Relaxed structures: Pb2ZrTiO6

In Pb2ZrTiO6, one Pb atom in 6 was replaced by In or Bi. All runs used one cell of 30 atoms, in which the atoms and the lattice relaxed.

In substituting for Pb in Pb2ZrTiO6 (Pmm2), 1 in 6, spin-polarized, relaxed in PBE:
30
Lattice="3.9978 -0.0081 4.5448 0 7.9274 -0.0144 -8.0253 -0.0082 4.5719" pbc="T T T"
Zr -2.017 -0.001 1.871
Ti -2.049 3.956 1.859
O -1.985 2.061 2.336
O -4.012 3.944 2.31
O -4.018 0.004 2.372
O 1.954 2.069 2.356
O -0.018 3.997 2.359
O -2.001 5.854 2.38
O 1.98 5.853 2.376
O -0.018 7.85 2.401
In -0.005 5.866 3.626
Pb -4.001 2.001 3.916
Pb -0.015 2.113 3.902
Pb -3.981 5.895 3.893
O -2.107 0.021 4.488
O 2.051 0.016 4.481
O -6.026 0.018 4.559
O -6.017 3.943 4.709
O -2.037 3.929 4.682
O 1.985 3.945 4.666
Ti -1.997 3.95 6.421
Zr -2.017 7.9 6.404
Zr -6.024 0.004 6.507
Ti -5.971 3.946 6.453
O -2.031 2.049 6.911
O -4.03 3.946 6.881
O -2.037 5.842 6.916
O -4.014 7.91 6.944
Pb -3.964 2.013 8.484
Pb -4.006 5.883 8.468

Bi substituting for Pb in Pb2ZrTiO6 (Pmm2), 1 in 6, spin-polarized, relaxed in PBE:
30
Lattice="4.0788 -0.0094 4.2768 0.0115 8.0573 -0.0272 -8.2765 -0.0272 4.3842" pbc="T T T"
Ti -2.185 4.026 1.684
Zr -2.119 0.014 1.847
O -2.105 2.074 2.144
O 1.863 2.098 2.114
O -0.196 4.082 2.15
O 1.867 5.919 2.131
O -0.053 7.864 2.16
O -2.089 5.952 2.252
O -4.133 8.011 2.264
Bi -0.017 5.915 3.413
Pb -0.075 2.219 3.696
Pb -4.006 2.114 3.774
Pb -4.023 6 3.766
O 1.959 7.971 4.13
O -2.11 -0.015 4.226
O 1.815 4.052 4.169
O -6.364 8.025 4.303
O -2.111 3.972 4.385
O -6.218 3.955 4.457
Zr -2.1 -0.025 6.188
Ti -2.043 4.011 6.158
Ti -6.011 3.978 6.265
Zr -6.188 0.012 6.361
O -4.179 3.986 6.514
O -0.068 3.995 6.461
O -4.171 7.934 6.479
O -2.127 2.043 6.606
O -2.097 5.946 6.597
Pb -3.869 6.082 8.228
Pb -3.786 2.111 8.31
